Relaxed structures: PbSi4C5

In PbSi4C5, every Pb atom was replaced by Ge or Sn. Each began in the structure of PbSi4C5, and the atoms and the lattice relaxed within its symmetry.

GeSi4C5 (R3m), held on the lattice of PbSi4C5, relaxed in PBE (VASP):
{"group": "R3m", "cell": {"a": 3.218, "c": 39.979}, "sites": [["C", "3a", 0, 0, 0.0009], ["C", "3a", 0, 0, 0.1977], ["C", "3a", 0, 0, 0.4], ["C", "3a", 0, 0, 0.6021], ["C", "3a", 0, 0, 0.7991], ["Ge", "3a", 0, 0, 0.5496], ["Si", "3a", 0, 0, 0.1488], ["Si", "3a", 0, 0, 0.3506], ["Si", "3a", 0, 0, 0.7497], ["Si", "3a", 0, 0, 0.9515]]}
